Computed properties of Sr2CuWS6 (Fm-3m)

Sr2CuWS6 was modelled from Sr2CuWO6 (Fm-3m) by replacing O by S.

Quantum ESPRESSO relaxed the cell in PBE, with GBRV 1.5 ultrasoft PBE pseudopotentials, cutoffs of 50 Ry for the orbitals and 400 Ry for the density, and Gaussian smearing of 0.1 eV. A copy was also relaxed with the machine-learned potential PET-OMAD-S and RPBE (VASP).

Computing times, on virtual CPUs of a shared server
Method | k-points | One run
PBE (Quantum ESPRESSO) | 7×7×7 | 2 min on 6 CPUs
RPBE (VASP) | 7×7×7 | not given
PET-OMAD-S | n/a | under 1 s on 1 CPU
One run is the wall time to compute the 10-atom cell from scratch, at fixed geometry with those k-points, plus any analysis of its bands, orbitals and charges, which differs between methods.

A machine-learned potential finds that this structure, once disturbed, distorts and gains at least 159 meV per atom. The density of states is a broadened average over interpolated bands, and can be 20% or more from the value at the Fermi level itself. The formation energy's elemental references include the S8 molecule.

Method | Formation energy (eV/atom) | Volume per atom (Å³) | Bulk modulus (GPa) | Density of states at E_F (states/eV per atom)
PBE | −0.832 | 21.69 | n/a | 0.50
PET-OMAD-S | n/a | 20.64 | 78 | n/a
RPBE | n/a | 22.48 | n/a | 0.52

It has no band gap in PBE, and the states at the Fermi level are mainly S p.

At 0 K, PET-OMAD-S finds it unstable, with imaginary vibration at the zone centre (down to 124i cm⁻¹).

The crystal is cubic (Fm-3m). Its primitive cell in extended XYZ format, in Å:
10
Lattice="0 4.7686 4.7686 4.7686 0 4.7686 4.7686 4.7686 0" pbc="T T T"
S 2.392 4.769 4.769
S 7.145 4.769 4.769
S 4.769 2.392 4.769
S 4.769 7.145 4.769
S 4.769 4.769 2.392
S 4.769 4.769 7.145
Cu 0 0 0
Sr 2.384 2.384 2.384
Sr 7.153 7.153 7.153
W 4.769 4.769 4.769